CsNaCl2 (Cmcm)

CsNaCl2 was built from CsAgCl2 (Cmcm) by replacing Ag by Na.

Structure relaxed by PBE in the program VASP. Also run on that structure: the hybrid HSE06 (VASP). Relaxed separately: the machine-learned potential PET-MAD-S 1.6.

Computing times, on virtual CPUs of a shared server
Method | k-points | One run
PBE (VASP) | 5×4×5 | 4.3 min on 1 CPU
HSE06 (VASP) | 3×2×3 | 5.6 min on 4 CPUs
PET-MAD-S 1.6 | n/a | under 1 s on 1 CPU
One run is the wall time to compute the 8-atom cell from scratch, at fixed geometry with those k-points, plus any analysis of its bands, orbitals and charges, which differs between methods.

The crystal is orthorhombic (Cmcm). Its primitive cell in fractional coordinates:
a, b, c = 4.433, 5.693, 10.497 Å; α, β, γ = 90°, 77.81°, 90°
Cl 0.2142 0.25 0.5717
Cl 0.7858 0.75 0.4283
Cl 0.9271 0.25 0.1457
Cl 0.0729 0.75 0.8543
Na 0.7941 0.25 0.4117
Na 0.2059 0.75 0.5883
Cs 0.5762 0.25 0.8476
Cs 0.4238 0.75 0.1524

At 0 K, PET-MAD-S 1.6 finds no imaginary vibration in a supercell of 64 atoms.

Property | Method and value
Band gap (eV) | PBE gives 4.67, HSE06 gives 5.98
Formation energy (eV/atom) | PBE gives −1.891, PET-MAD-S 1.6 gives −2.170
Volume per atom (Å³) | PBE gives 32.36, PET-MAD-S 1.6 gives 30.71
Bulk modulus (GPa) | PET-MAD-S 1.6 gives 20
Harmonic-mean electron mass (m_e) | PBE gives 0.417
Harmonic-mean hole mass (m_e) | PBE gives 1.61

In PBE the gap is direct; the valence edge is mainly Cl p; the conduction edge is mainly Cl s, Na s and Cs s.